Relaxed structures from a DFT study of La on Si's site in GeSi (F-43m)

They can include metastable forms and reference structures, such as a clean host or a free molecule. Learned potentials proposed many of the starting structures, and made any amorphous part.

A periodic cell (Ge27LaSi26, charge +1), relaxed in HSE06:
54
Lattice="-8.3202 0 8.3202 0 8.3202 8.3202 -8.3202 8.3202 0" pbc="T T T"
Ge -2.837 5.604 2.782
Ge -0.531 3.021 3.306
Si -4.187 4.162 4.135
Si -6.934 6.974 4.076
Si -9.826 9.505 4.282
Ge -5.541 5.625 5.462
Ge -5.538 11.008 5.54
Ge -2.791 2.812 5.57
Ge -8.288 8.228 5.601
Ge -8.326 13.932 5.621
Si -6.91 4.183 6.805
Si -9.693 6.819 6.944
Si -4.147 6.932 6.919
Si -12.386 9.482 6.851
Si -6.941 9.678 6.95
Si -9.678 12.486 6.965
Ge -4.966 3.087 7.739
Ge -2.685 5.631 8.315
Ge -5.54 8.284 8.315
Ge -2.767 11.012 8.309
Ge -8.309 11.07 8.331
Ge -5.538 13.827 8.312
Ge -8.277 5.46 8.359
Ge -11.032 8.214 8.364
Ge -16.474 8.404 8.484
Si -9.813 4.168 9.726
Si -6.932 6.917 9.704
Si -12.553 6.953 9.714
Si -9.687 9.677 9.7
Si -4.174 9.68 9.714
La -15.219 10.86 9.689
Si -12.352 12.507 9.681
Si -6.932 12.471 9.708
Si -9.624 15.299 9.71
Ge -14.023 8.393 10.923
Ge -13.909 13.779 11.05
Ge -8.321 8.281 11.099
Ge -11.095 11.011 11.101
Ge -5.554 11.069 11.084
Ge -8.326 13.833 11.099
Ge -11.15 16.548 11.066
Si -12.534 9.597 12.421
Si -9.716 6.928 12.492
Si -6.922 9.678 12.464
Si -9.699 12.428 12.473
Si -12.494 15.138 12.467
Si -15.279 12.491 12.593
Ge -13.903 16.539 13.813
Ge -11.093 8.328 13.864
Ge -8.327 11.01 13.869
Ge -11.094 13.776 13.867
Si -9.652 9.597 15.307
Si -12.487 12.422 15.257
Si -15.258 15.283 15.334

A periodic cell (Ge27LaSi26, net moment 1 μB), relaxed in HSE06:
54
Lattice="-8.3202 0 8.3202 0 8.3202 8.3202 -8.3202 8.3202 0" pbc="T T T"
Ge -2.8 5.546 2.788
Ge -0.326 2.813 3.126
Si -6.946 7.008 4.081
Si -4.17 4.152 4.165
Si -9.854 9.578 4.322
Ge -5.552 5.65 5.442
Ge -5.539 11.017 5.544
Ge -8.32 8.254 5.596
Ge -2.767 8.318 5.555
Ge -11.178 11.076 5.643
Ge -8.319 13.868 5.602
Si -6.943 4.246 6.813
Si -4.149 6.933 6.935
Si -9.708 6.849 6.964
Si -12.527 9.527 6.997
Si -6.946 9.681 6.953
Si -9.707 12.473 6.96
Ge -4.758 3.449 7.555
Ge -5.543 8.297 8.329
Ge -2.754 11.018 8.33
Ge -8.322 11.072 8.336
Ge -5.54 13.827 8.33
Ge -10.976 13.974 8.342
Ge -8.305 5.482 8.381
Ge -11.071 8.222 8.386
Ge -16.458 8.393 8.482
La -15.005 10.806 9.483
Si -6.934 6.926 9.722
Si -9.704 9.682 9.714
Si -4.166 9.681 9.733
Si -6.936 12.464 9.721
Si -12.352 12.575 9.739
Si -9.615 15.333 9.735
Si -9.755 4.123 9.759
Si -12.528 6.917 9.759
Ge -14.003 8.383 10.926
Ge -8.329 8.29 11.117
Ge -11.105 11.028 11.118
Ge -5.55 11.071 11.107
Ge -13.918 13.807 11.103
Ge -8.323 13.843 11.11
Ge -11.131 16.574 11.111
Si -12.53 9.594 12.438
Si -9.71 6.906 12.504
Si -6.923 9.679 12.492
Si -9.703 12.449 12.493
Si -12.497 15.17 12.502
Si -15.293 12.448 12.555
Ge -8.328 11.024 13.893
Ge -11.105 13.789 13.895
Ge -13.919 16.541 13.867
Si -9.651 9.594 15.321
Si -12.49 12.41 15.279
Si -15.291 15.242 15.326

A periodic cell (Ge27LaSi26, charge -1), relaxed in HSE06:
54
Lattice="-8.3202 0 8.3202 0 8.3202 8.3202 -8.3202 8.3202 0" pbc="T T T"
Ge -2.804 5.516 2.787
Ge -8.496 10.999 2.97
Si -6.948 6.977 4.106
Si -4.162 4.141 4.187
Si -9.81 9.601 4.275
Ge -5.559 5.626 5.475
Ge -5.561 11.025 5.538
Ge -8.335 8.246 5.587
Ge -11.138 11.022 5.6
Ge -8.317 13.848 5.603
Si -6.971 4.244 6.873
Si -4.156 6.953 6.937
Si -6.962 9.677 6.949
Si -9.731 12.469 6.943
Si -9.726 6.867 6.979
Si -12.542 9.623 7.014
Ge -4.649 3.676 7.45
Ge -5.556 8.304 8.337
Ge -2.756 11.028 8.345
Ge -8.339 11.076 8.33
Ge -5.548 13.829 8.333
Ge -10.987 13.979 8.342
Ge -8.347 5.484 8.402
Ge -11.109 8.249 8.375
Ge -16.465 8.377 8.483
La -14.795 10.682 9.359
Si -6.949 6.926 9.732
Si -9.725 9.688 9.716
Si -4.169 9.678 9.741
Si -6.943 12.456 9.724
Si -9.622 15.33 9.738
Si -9.738 4.096 9.8
Si -12.514 6.9 9.769
Si -12.39 12.612 9.76
Ge -13.996 8.326 10.956
Ge -8.345 8.298 11.125
Ge -11.133 11.043 11.113
Ge -5.552 11.072 11.119
Ge -13.936 13.823 11.144
Ge -8.334 13.832 11.116
Ge -11.126 16.573 11.122
Si -12.542 9.594 12.444
Si -9.72 6.895 12.509
Si -6.934 9.684 12.508
Si -15.334 12.428 12.532
Si -9.721 12.446 12.502
Si -12.51 15.195 12.523
Ge -11.087 8.328 13.876
Ge -8.336 11.038 13.913
Ge -11.118 13.799 13.905
Ge -13.909 16.575 13.901
Si -9.659 9.598 15.33
Si -12.501 12.403 15.284
Si -15.298 15.239 15.315

A periodic cell (Ge27LaSi26, charge -2, net moment 1 μB), relaxed in HSE06:
54
Lattice="-8.3202 0 8.3202 0 8.3202 8.3202 -8.3202 8.3202 0" pbc="T T T"
Ge -5.701 8.33 2.633
Ge -5.55 2.75 2.806
Ge -2.793 5.51 2.78
Ge -8.423 10.925 2.893
Si -6.957 6.978 4.113
Si -4.15 4.145 4.192
Si -9.8 9.629 4.259
Ge -5.544 5.647 5.471
Ge -5.559 11.036 5.532
Ge -8.312 2.727 5.613
Ge -8.348 8.254 5.585
Ge -11.161 11.007 5.624
Ge -8.301 13.841 5.597
Si -6.966 4.298 6.873
Si -4.141 6.975 6.926
Si -6.962 9.682 6.945
Si -9.737 12.476 6.931
Si -9.732 6.88 6.989
Si -12.602 9.636 7.061
Ge -4.646 3.743 7.462
Ge -2.666 5.674 8.334
Ge -5.558 8.306 8.339
Ge -2.747 11.032 8.346
Ge -8.346 11.078 8.327
Ge -5.547 13.834 8.332
Ge -8.357 5.493 8.399
Ge -11.128 8.258 8.359
Ge -16.453 8.382 8.518
La -14.693 10.633 9.237
Si -6.953 6.925 9.738
Si -9.735 9.683 9.71
Si -4.166 9.679 9.743
Si -6.942 12.456 9.724
Si -9.629 15.331 9.743
Si -9.713 4.081 9.807
Si -12.514 6.908 9.774
Si -12.393 12.664 9.768
Ge -8.342 8.31 11.127
Ge -11.145 11.055 11.097
Ge -8.341 13.827 11.121
Ge -11.124 16.576 11.131
Ge -13.938 13.825 11.155
Si -12.55 9.599 12.433
Si -9.715 6.899 12.511
Si -6.925 9.676 12.522
Si -15.345 12.408 12.504
Si -9.719 12.432 12.508
Si -12.528 15.21 12.519
Ge -11.075 8.358 13.871
Ge -11.116 13.811 13.895
Ge -13.895 16.577 13.922
Si -9.64 9.601 15.346
Si -12.494 12.409 15.282
Si -15.304 15.251 15.322

A periodic cell (Ge27LaSi26, charge +1), relaxed in DD-RSH-CAM:
54
Lattice="-8.3202 0 8.3202 0 8.3202 8.3202 -8.3202 8.3202 0" pbc="T T T"
Ge -2.836 5.606 2.777
Ge -0.544 3.028 3.32
Si -4.183 4.165 4.138
Si -6.927 6.981 4.064
Si -9.825 9.487 4.281
Ge -5.546 5.625 5.464
Ge -5.53 11.002 5.535
Ge -2.789 2.803 5.568
Ge -8.279 8.22 5.603
Ge -8.321 13.934 5.62
Si -6.915 4.178 6.808
Si -9.69 6.816 6.947
Si -4.143 6.93 6.915
Si -12.387 9.468 6.852
Si -6.939 9.681 6.949
Si -9.681 12.489 6.961
Ge -4.953 3.095 7.726
Ge -2.686 5.632 8.319
Ge -5.537 8.283 8.312
Ge -2.762 11.005 8.303
Ge -8.309 11.072 8.33
Ge -5.535 13.83 8.309
Ge -8.274 5.457 8.362
Ge -11.03 8.208 8.372
Ge -16.449 8.43 8.509
Si -9.811 4.165 9.721
Si -6.931 6.921 9.705
Si -12.564 6.961 9.721
Si -9.688 9.681 9.702
Si -4.173 9.682 9.713
La -15.221 10.889 9.691
Si -12.354 12.503 9.686
Si -6.932 12.478 9.707
Si -9.611 15.306 9.703
Ge -14.048 8.419 10.897
Ge -13.912 13.774 11.047
Ge -8.324 8.281 11.102
Ge -11.102 11.004 11.108
Ge -5.554 11.072 11.085
Ge -8.329 13.834 11.102
Ge -11.152 16.54 11.057
Si -12.544 9.58 12.411
Si -9.72 6.928 12.496
Si -6.923 9.68 12.465
Si -9.7 12.424 12.474
Si -12.498 15.134 12.463
Si -15.275 12.486 12.592
Ge -13.91 16.531 13.812
Ge -11.093 8.334 13.864
Ge -8.334 11.003 13.875
Ge -11.094 13.775 13.866
Si -9.641 9.582 15.317
Si -12.486 12.419 15.257
Si -15.266 15.291 15.346

A periodic cell (Ge27LaSi26, net moment 1 μB), relaxed in DD-RSH-CAM:
54
Lattice="-8.3202 0 8.3202 0 8.3202 8.3202 -8.3202 8.3202 0" pbc="T T T"
Ge -2.796 5.544 2.785
Ge -0.342 2.814 3.143
Si -6.945 7.01 4.076
Si -4.167 4.152 4.164
Si -9.865 9.564 4.332
Ge -5.55 5.649 5.438
Ge -5.536 11.014 5.541
Ge -8.316 8.248 5.599
Ge -2.767 8.32 5.556
Ge -11.182 11.074 5.647
Ge -8.316 13.866 5.6
Si -6.944 4.244 6.812
Si -4.148 6.931 6.934
Si -9.708 6.847 6.967
Si -12.536 9.526 7.005
Si -6.945 9.682 6.953
Si -9.706 12.473 6.956
Ge -4.751 3.46 7.549
Ge -5.541 8.297 8.328
Ge -2.752 11.014 8.327
Ge -8.322 11.073 8.335
Ge -5.539 13.826 8.329
Ge -10.972 13.974 8.341
Ge -8.301 5.481 8.381
Ge -11.071 8.221 8.387
Ge -16.442 8.402 8.494
La -15.005 10.845 9.484
Si -6.934 6.93 9.722
Si -9.704 9.684 9.713
Si -4.166 9.681 9.732
Si -6.936 12.465 9.721
Si -12.351 12.575 9.74
Si -9.61 15.337 9.734
Si -9.75 4.12 9.754
Si -12.531 6.918 9.759
Ge -14.015 8.39 10.91
Ge -8.331 8.291 11.118
Ge -11.108 11.024 11.12
Ge -5.549 11.072 11.107
Ge -13.919 13.807 11.1
Ge -8.325 13.841 11.111
Ge -11.135 16.568 11.108
Si -12.536 9.586 12.431
Si -9.71 6.906 12.505
Si -6.923 9.68 12.492
Si -9.704 12.445 12.495
Si -12.5 15.168 12.502
Si -15.288 12.445 12.552
Ge -8.329 11.02 13.896
Ge -11.105 13.789 13.895
Ge -13.922 16.539 13.867
Si -9.644 9.587 15.327
Si -12.489 12.408 15.279
Si -15.292 15.243 15.329

A periodic cell (Ge27LaSi26, charge -1), relaxed in DD-RSH-CAM:
54
Lattice="-8.3202 0 8.3202 0 8.3202 8.3202 -8.3202 8.3202 0" pbc="T T T"
Ge -5.551 2.753 2.798
Ge -2.801 5.514 2.781
Ge -8.51 10.989 2.983
Si -6.947 6.977 4.103
Si -4.158 4.141 4.185
Si -9.823 9.586 4.287
Ge -5.554 5.625 5.473
Ge -5.559 11.023 5.535
Ge -8.332 8.241 5.591
Ge -11.144 11.02 5.606
Ge -8.31 13.847 5.601
Si -6.97 4.241 6.871
Si -4.155 6.956 6.935
Si -6.961 9.679 6.949
Si -9.73 12.47 6.938
Si -9.726 6.865 6.982
Si -12.556 9.626 7.027
Ge -4.643 3.684 7.445
Ge -5.555 8.306 8.336
Ge -2.753 11.025 8.343
Ge -8.339 11.078 8.328
Ge -5.547 13.83 8.332
Ge -10.983 13.981 8.338
Ge -8.343 5.482 8.402
Ge -11.11 8.25 8.375
Ge -16.449 8.388 8.497
La -14.796 10.722 9.367
Si -6.949 6.929 9.731
Si -9.724 9.689 9.715
Si -4.168 9.679 9.741
Si -6.943 12.458 9.723
Si -9.617 15.333 9.736
Si -9.731 4.091 9.797
Si -12.516 6.902 9.768
Si -12.387 12.614 9.76
Ge -14.008 8.332 10.942
Ge -8.346 8.298 11.127
Ge -11.137 11.039 11.113
Ge -13.937 13.822 11.141
Ge -8.337 13.829 11.116
Ge -11.13 16.567 11.118
Si -12.549 9.588 12.438
Si -9.721 6.892 12.51
Si -6.934 9.685 12.507
Si -15.331 12.422 12.526
Si -9.723 12.442 12.503
Si -12.513 15.193 12.523
Ge -11.086 8.331 13.874
Ge -8.338 11.032 13.916
Ge -11.118 13.798 13.906
Ge -13.91 16.575 13.902
Si -9.654 9.591 15.337
Si -12.501 12.401 15.284
Si -15.299 15.243 15.319

A periodic cell (Ge27LaSi26, charge -2, net moment 1 μB), relaxed in DD-RSH-CAM:
54
Lattice="-8.3202 0 8.3202 0 8.3202 8.3202 -8.3202 8.3202 0" pbc="T T T"
Ge -5.715 8.335 2.621
Ge -5.55 2.751 2.805
Ge -2.789 5.508 2.773
Ge -8.434 10.91 2.903
Si -6.959 6.978 4.109
Si -4.146 4.145 4.187
Si -9.811 9.614 4.268
Ge -5.538 5.648 5.466
Ge -5.558 11.034 5.53
Ge -8.312 2.721 5.617
Ge -8.346 8.249 5.59
Ge -11.163 11.007 5.625
Ge -8.293 13.839 5.594
Si -6.963 4.296 6.871
Si -4.139 6.98 6.924
Si -6.96 9.684 6.945
Si -9.733 12.477 6.925
Si -9.732 6.878 6.992
Si -12.61 9.645 7.068
Ge -4.636 3.755 7.453
Ge -2.659 5.677 8.328
Ge -5.557 8.307 8.338
Ge -2.745 11.03 8.344
Ge -8.346 11.079 8.326
Ge -5.545 13.835 8.33
Ge -8.353 5.489 8.401
Ge -11.131 8.261 8.36
Ge -16.438 8.392 8.534
La -14.702 10.671 9.253
Si -6.954 6.928 9.738
Si -9.734 9.683 9.709
Si -4.166 9.68 9.742
Si -6.941 12.457 9.723
Si -9.624 15.334 9.744
Si -9.707 4.074 9.806
Si -12.516 6.91 9.775
Si -12.388 12.665 9.766
Ge -8.344 8.31 11.129
Ge -11.148 11.049 11.096
Ge -8.344 13.822 11.122
Ge -11.129 16.569 11.128
Ge -13.942 13.82 11.151
Si -12.558 9.593 12.426
Si -9.716 6.897 12.513
Si -6.924 9.677 12.52
Si -15.345 12.4 12.497
Si -9.72 12.427 12.51
Si -12.533 15.208 12.519
Ge -11.073 8.363 13.869
Ge -11.116 13.811 13.895
Ge -13.897 16.58 13.925
Si -12.493 12.407 15.281
Si -15.307 15.256 15.327
Si -9.635 9.594 15.354

A periodic cell (Ge27LaSi26, charge -1), relaxed in r2SCAN:
54
Lattice="-8.3202 0 8.3202 0 8.3202 8.3202 -8.3202 8.3202 0" pbc="T T T"
Ge -2.801 5.521 2.784
Ge -8.497 11.013 2.977
Si -6.941 6.98 4.106
Si -4.16 4.142 4.18
Si -9.81 9.61 4.276
Ge -5.55 5.629 5.473
Ge -5.561 11.028 5.543
Ge -8.336 8.249 5.583
Ge -11.143 11.025 5.603
Ge -8.317 13.851 5.601
Si -6.968 4.249 6.867
Si -4.148 6.96 6.931
Si -9.727 12.47 6.943
Si -9.728 6.87 6.976
Si -12.547 9.618 7.016
Si -6.96 9.673 6.95
Ge -4.653 3.666 7.451
Ge -5.557 8.297 8.34
Ge -8.338 11.075 8.332
Ge -5.546 13.827 8.334
Ge -10.998 13.971 8.34
Ge -8.35 5.487 8.396
Ge -11.11 8.249 8.376
Ge -2.756 11.027 8.35
Ge -16.468 8.368 8.477
La -14.83 10.656 9.357
Si -6.951 6.919 9.736
Si -9.725 9.686 9.717
Si -4.167 9.671 9.743
Si -6.944 12.457 9.726
Si -9.628 15.322 9.73
Si -9.736 4.098 9.798
Si -12.514 6.899 9.767
Si -12.398 12.599 9.759
Ge -13.99 8.336 10.955
Ge -8.344 8.298 11.125
Ge -11.129 11.046 11.114
Ge -5.553 11.069 11.118
Ge -13.932 13.822 11.148
Ge -8.333 13.839 11.117
Ge -11.119 16.572 11.125
Si -12.54 9.603 12.446
Si -9.721 6.898 12.509
Si -6.934 9.681 12.51
Si -15.331 12.429 12.537
Si -9.718 12.45 12.503
Si -12.509 15.197 12.525
Ge -11.081 8.34 13.873
Ge -8.333 11.042 13.912
Ge -11.119 13.8 13.906
Ge -13.913 16.572 13.903
Si -9.656 9.606 15.332
Si -12.498 12.401 15.287
Si -15.296 15.232 15.314
